Computed properties of HfVS3Se (Pm)

The starting structure is that of HfS2 (P-3m1), with 1/4 of the S replaced by Se and 1/2 of the Hf replaced by V in one ordered arrangement.

Method
Structure relaxed by r2SCAN+rVV10 in our DFT code. Also run on that structure: PBEsol+SOC (VASP). Relaxed separately: rVV10 (our DFT code).

Computing times, on virtual CPUs of a shared AMD EPYC server
Method | k-points | One run
r2SCAN+rVV10 (our DFT code) | 6×10×6 | 2.6 min on 2 CPUs
rVV10 (our DFT code) | 6×10×6 | 3.1 min on 1 CPU
PBEsol+SOC (VASP) | 6×10×6 | not given
r2SCAN (our DFT code) | 6×10×6 | 2.1 min on 1 CPU
HSE06 (our DFT code) | 5×8×5 | 2.7 min on 6 CPUs
PBEsol+DMFT (w2dynamics) | 10×6×6 | not given
One run is the wall time to compute the 6-atom cell from scratch, at fixed geometry with those k-points, plus any analysis of its bands, orbitals and charges, which differs between methods. DMFT's k-points and times are for primitive cells, which can have fewer atoms, and one run covers its bands and all the iterations of its loop.

r2SCAN+rVV10 tends to overstate a metal's moments. The formation energy's elemental references include the S8 molecule. The density of states is a broadened average over interpolated bands, and can be 20% or more from the value at the Fermi level itself. Bulk HfVS3Se was computed with parallel spins. At its relaxed geometry under rVV10, the lower of two antiparallel starts ends about 50 meV per magnetic atom higher, and no other order was tried.

Structure
{"space_group": "Pm (No. 6)", "abc_angstrom": [5.903, 3.488, 6.05], "angles": [90, 90.2, 90], "sites": [["S", "1b", 0.2543, 0.5, 0.179], ["S", "1a", 0.2346, 0, 0.6499], ["S", "1a", 0.7679, 0, 0.3442], ["V", "1b", 0.0001, 0.5, 0.5006], ["Se", "1b", 0.7294, 0.5, 0.8207], ["Hf", "1a", 0.0137, 0, 0.0056]]}

Properties
Property | r2SCAN+rVV10 | rVV10 | PBEsol+SOC
Formation energy (eV/atom) | −1.359 | −1.180 | n/a
Spin moment per atom (μB) | 0.17 | 0.17 | 0.17
Volume per atom (Å³) | 20.76 | 21.10 | n/a
Bulk modulus (GPa) | 37 | 39 | n/a
Density of states at E_F (states/eV per atom) | 0.30 | 0.46 | 0.51

It has no band gap in r2SCAN+rVV10. Dynamical mean-field theory (PBEsol+DMFT in w2dynamics; U = 4.9 eV and J = 0.64 eV on V d; a static U of 3 eV on S p and 3 eV on Se p) describes the paramagnet at 600 K. Such results depend on U and J, and some true Mott insulators stay metals. The paramagnet is a Fermi liquid. It has a mass enhancement of 1.8 and unscreened d moments of up to 1.0 μB.

Stability
At 0 K, rVV10 finds no imaginary vibration at the zone centre.